Crystal record: Y6Sc4InGaN12 (C2/m)

Y6Sc4InGaN12 was built from Y3Sc2AlN6 (P2/m; itself made from ScN by substitution) by replacing Al by In, then replacing 50% of the In by Ga in an ordered pattern.

VASP relaxed the cell in r2SCAN, with PBE PAW potentials (N, Sc_sv, Ga_d, Y_sv, In_d), a 520 eV cutoff, Gaussian smearing of 0.02 eV. That geometry also served for the hybrid HSE06 (VASP).

Computing times, on virtual CPUs of a shared Intel Xeon server
Method | k-points | One run
r2SCAN (VASP) | 4×4×4 | 3.8 min on 16 CPUs
mBJ (VASP) | 4×4×4 | 27 min on 8 CPUs
HSE06 (VASP) | 2×2×2 | 8.7 min on 16 CPUs
One run is the wall time to compute the 24-atom cell from scratch, at fixed geometry with those k-points, plus any analysis of its bands, orbitals and charges, which differs between methods.

A machine-learned potential finds that this structure, once disturbed, distorts and gains at least 9 meV per atom.

Method | Band gap (eV) | Formation energy (eV/atom) | Volume per atom (Å³) | Harmonic-mean electron mass (m_e)
r2SCAN | 0.88 | −1.658 | 13.20 | 0.315
HSE06 | 1.50 | n/a | n/a | n/a

In r2SCAN the gap is direct in this ordered cell; the valence edge is mainly N p; the conduction edge is mainly Y d and Sc d. All-electron LDA in the program FLEUR disagrees on the band gap, giving 0.37 eV. PBEsol in the program Quantum ESPRESSO disagrees on the band gap, giving 0.38 eV.

At 0 K, the machine-learned potential MACE-MPA-0+D3(BJ) finds it unstable, with imaginary vibration at the zone centre (down to 107i cm⁻¹).

{"space_group": "C2/m (No. 12)", "abc_angstrom": [11.615, 6.676, 9.957], "angles": [90, 124.85, 90], "sites": [["N", "8j", 0.001, 0.2343, 0.6603], ["N", "4i", 0.2345, 0, 0.3235], ["N", "4i", 0.2718, 0, 0.679], ["N", "4i", 0.2507, 0, 0.0018], ["N", "4g", 0, 0.2558, 0], ["Ga", "2c", 0, 0, 0.5], ["In", "2d", 0, 0.5, 0.5], ["Sc", "4i", 0.0013, 0, 0.1702], ["Sc", "4i", 0.5015, 0, 0.1612], ["Y", "8j", 0.2508, 0.2508, 0.1684], ["Y", "4f", 0.25, 0.25, 0.5]]}